Orthorhombic K4Au2PBi from first principles

The starting structure is a calculated one from the Open Quantum Materials Database.

Method
HSE06: hybrid DFT (VASP), gave the structure
r2SCAN: meta-GGA DFT (VASP), relaxed for itself
PET-OMAD-S: machine-learned potential, relaxed for itself
LAK: meta-GGA DFT (VASP), at the HSE06 geometry

Computing times, on virtual CPUs of a shared Intel Xeon server
Method | k-points | One run
HSE06 (VASP) | 3×3×3 | 5.8 min on 8 CPUs
r2SCAN (VASP) | 4×4×4 | 5.2 min on 1 CPU
LAK (VASP) | 4×4×4 | 5.8 min on 1 CPU
LMBJ (VASP) | 4×4×4 | 5.9 min on 1 CPU
DD-r2SCANH (VASP) | 2×2×2 | 3.9 min on 2 CPUs
PET-OMAD-S | n/a | under 1 s on 1 CPU
One run is the wall time to compute the 8-atom cell from scratch, at fixed geometry with those k-points, plus any analysis of its bands, orbitals and charges, which differs between methods. One run of DD-r2SCANH (VASP) leaves out the run for its permittivity. Semilocal runs correct the energies, forces and stresses of HSE06 (VASP) for a coarse k-mesh, and a single run's time leaves them out.

Spin-orbit coupling is left out of the properties listed below, though the crystal holds Bi. The formation energy's elemental references include orthorhombic P. The HSE06 k-mesh is coarse, which can put its gap about 0.05 eV off.

Structure
{"space_group": "Amm2 (No. 38)", "abc_angstrom": [6.661, 10.344, 7.623], "angles": [90, 90, 90], "sites": [["P", "2b", 0.5, 0, 0.9319], ["K", "4d", 0, 0.1654, 0.0014], ["K", "4e", 0.5, 0.1776, 0.3179], ["Au", "4c", 0.272, 0, 0.6916], ["Bi", "2a", 0, 0, 0.4199]]}

Properties
Property | HSE06 | r2SCAN | PET-OMAD-S | LAK
Band gap (eV) | 1.53 | 1.24 | n/a | 1.32
Formation energy (eV/atom) | −0.485 | −0.552 | −0.419 | n/a
Volume per atom (Å³) | 32.82 | 32.17 | 31.28 | n/a
Bulk modulus (GPa) | n/a | n/a | 19 | n/a
Harmonic-mean electron mass (m_e) | 0.369 | 0.384 | n/a | 0.408
Highest TO phonon at Γ (cm⁻¹) | n/a | n/a | 309 | n/a

In HSE06 the gap is nearly direct.

Stability
At 0 K, PBEsol in the program VASP finds no imaginary vibration at the zone centre.